Relaxed structures: Sn4ZnS5

Hydrostatic pressure was applied to Sn4ZnS5. The atoms and the lattice relaxed at each pressure.

Sn4ZnS5 (I4/mmm), unstable to distortion according to a learned potential, relaxed in r2SCAN+rVV10 (VASP):
{"group": "I4/mmm", "cell": {"a": 4.047, "c": 29.283}, "sites": [["S", "2b", 0, 0, 0.5], ["S", "4e", 0, 0, 0.0779], ["S", "4e", 0, 0, 0.2891], ["Sn", "4e", 0, 0, 0.2006], ["Sn", "4e", 0, 0, 0.4114], ["Zn", "2a", 0, 0, 0]]}

Sn4ZnS5 (I4/mmm), unstable to distortion according to a learned potential, relaxed in rev-vdW-DF2 (VASP):
{"group": "I4/mmm", "cell": {"a": 4.08, "c": 28.705}, "sites": [["S", "2b", 0, 0, 0.5], ["S", "4e", 0, 0, 0.0812], ["S", "4e", 0, 0, 0.2933], ["Sn", "4e", 0, 0, 0.2007], ["Sn", "4e", 0, 0, 0.4091], ["Zn", "2a", 0, 0, 0]]}

Sn4ZnS5 (I4/mmm), at 1.5 GPa, relaxed in r2SCAN+rVV10 (VASP):
{"group": "I4/mmm", "cell": {"a": 4.011, "c": 28.657}, "sites": [["S", "2b", 0, 0, 0.5], ["S", "4e", 0, 0, 0.0798], ["S", "4e", 0, 0, 0.2906], ["Sn", "4e", 0, 0, 0.1998], ["Sn", "4e", 0, 0, 0.4094], ["Zn", "2a", 0, 0, 0]]}

Sn4ZnS5 (I4/mmm), at 1.5 GPa, relaxed in rev-vdW-DF2 (VASP):
{"group": "I4/mmm", "cell": {"a": 4.038, "c": 28.257}, "sites": [["S", "2b", 0, 0, 0.5], ["S", "4e", 0, 0, 0.0828], ["S", "4e", 0, 0, 0.2942], ["Sn", "4e", 0, 0, 0.1997], ["Sn", "4e", 0, 0, 0.4075], ["Zn", "2a", 0, 0, 0]]}

Sn4ZnS5 (I4/mmm), at 3 GPa, relaxed in r2SCAN+rVV10 (VASP):
{"group": "I4/mmm", "cell": {"a": 3.978, "c": 28.25}, "sites": [["S", "2b", 0, 0, 0.5], ["S", "4e", 0, 0, 0.0811], ["S", "4e", 0, 0, 0.2915], ["Sn", "4e", 0, 0, 0.1991], ["Sn", "4e", 0, 0, 0.4081], ["Zn", "2a", 0, 0, 0]]}

Sn4ZnS5 (I4/mmm), at 3 GPa, relaxed in rev-vdW-DF2 (VASP):
{"group": "I4/mmm", "cell": {"a": 4.003, "c": 27.956}, "sites": [["S", "2b", 0, 0, 0.5], ["S", "4e", 0, 0, 0.0838], ["S", "4e", 0, 0, 0.2948], ["Sn", "4e", 0, 0, 0.1991], ["Sn", "4e", 0, 0, 0.4065], ["Zn", "2a", 0, 0, 0]]}

Sn4ZnS5 (I4/mmm), at 4.5 GPa, relaxed in r2SCAN+rVV10 (VASP):
{"group": "I4/mmm", "cell": {"a": 3.95, "c": 27.941}, "sites": [["S", "2b", 0, 0, 0.5], ["S", "4e", 0, 0, 0.082], ["S", "4e", 0, 0, 0.2922], ["Sn", "4e", 0, 0, 0.1987], ["Sn", "4e", 0, 0, 0.4071], ["Zn", "2a", 0, 0, 0]]}

Sn4ZnS5 (I4/mmm), at 4.5 GPa, relaxed in rev-vdW-DF2 (VASP):
{"group": "I4/mmm", "cell": {"a": 3.971, "c": 27.713}, "sites": [["S", "2b", 0, 0, 0.5], ["S", "4e", 0, 0, 0.0847], ["S", "4e", 0, 0, 0.2952], ["Sn", "4e", 0, 0, 0.1986], ["Sn", "4e", 0, 0, 0.4058], ["Zn", "2a", 0, 0, 0]]}
